Relaxed structures: RbBSe3

Films of RbBSe3 with (010) faces were cut to different thicknesses. Each has the bulk's composition, and bare surfaces. The in-plane lattice was held at the bulk's, and all atoms relaxed.

RbBSe3 (P21/c), relaxed in PBEsol (GPAW):
{"group": "P2_1/c", "cell": {"a": 7.216, "b": 12.269, "c": 6.16, "beta": 105.18}, "sites": [["B", "4e", 0.2954, 0.2299, 0.313], ["Rb", "4e", 0.259, 0.5762, 0.2073], ["Se", "4e", 0.0512, 0.1815, 0.8153], ["Se", "4e", 0.1962, 0.0872, 0.1557], ["Se", "4e", 0.4585, 0.1926, 0.6287]]}

The (010) surface of RbBSe3 (P21/c), 6.1 Å film, relaxed in PBEsol (GPAW):
10
Lattice="6.1601 -0.0002 0 -1.892 6.9643 0 0 0 17.2637" pbc="T T F"
Se 3.667 5.597 6.616
Rb 3.897 1.727 6.738
Se -0.662 6.615 7.742
Se 1.262 3.811 7.927
B 2.894 4.942 8.384
B -0.186 4.942 8.879
Se 4.342 3.811 9.337
Se 2.419 6.615 9.521
Rb 0.817 1.727 10.526
Se 0.587 5.597 10.647

The (010) surface of RbBSe3 (P21/c), 12.3 Å film, relaxed in PBEsol (GPAW):
20
Lattice="6.1601 -0.0002 0 -1.892 6.9643 0 0 0 23.3967" pbc="T T F"
Se 3.674 5.493 6.555
Rb 3.924 1.668 6.731
Se -0.714 6.573 7.714
Se 1.266 3.748 7.94
B 2.906 4.887 8.343
B -0.173 4.915 8.837
Se 4.361 3.776 9.326
Se 2.499 6.597 9.455
Se 0.599 5.67 10.567
Rb 0.787 1.836 10.797
Rb 3.481 5.128 12.599
Se 3.669 1.294 12.83
Se 1.769 0.367 13.941
Se -0.093 3.188 14.071
B 4.441 2.049 14.56
B 1.362 2.077 15.053
Se 3.002 3.216 15.457
Se 4.982 0.391 15.683
Rb 0.344 5.296 16.666
Se 0.595 1.471 16.842

The (010) surface of RbBSe3 (P21/c), 18.4 Å film, relaxed in PBEsol (GPAW):
30
Lattice="6.1601 -0.0002 0 -1.892 6.9643 0 0 0 29.5296" pbc="T T F"
Se 3.676 5.509 6.53
Rb 3.937 1.693 6.708
Se -0.71 6.592 7.683
Se 1.269 3.767 7.92
B 2.908 4.908 8.321
B -0.17 4.938 8.813
Se 4.363 3.802 9.308
Se 2.501 6.619 9.429
Se 0.599 5.697 10.541
Rb 0.767 1.853 10.77
Rb 3.455 5.164 12.608
Se 3.651 1.364 12.767
Se 1.824 0.356 13.919
Se -0.098 3.196 14.069
B 4.427 2.055 14.52
B 1.347 2.056 15.01
Se 2.982 3.196 15.46
Se 4.904 0.355 15.611
Se 0.571 1.364 16.763
Rb 0.375 5.164 16.922
Rb 3.847 1.853 18.759
Se 3.679 5.697 18.989
Se -0.579 6.619 20.101
Se 1.283 3.802 20.221
B 2.91 4.938 20.717
B -0.172 4.908 21.209
Se 4.349 3.767 21.609
Se 2.371 6.592 21.847
Rb 0.857 1.693 22.822
Se 0.596 5.509 22.999
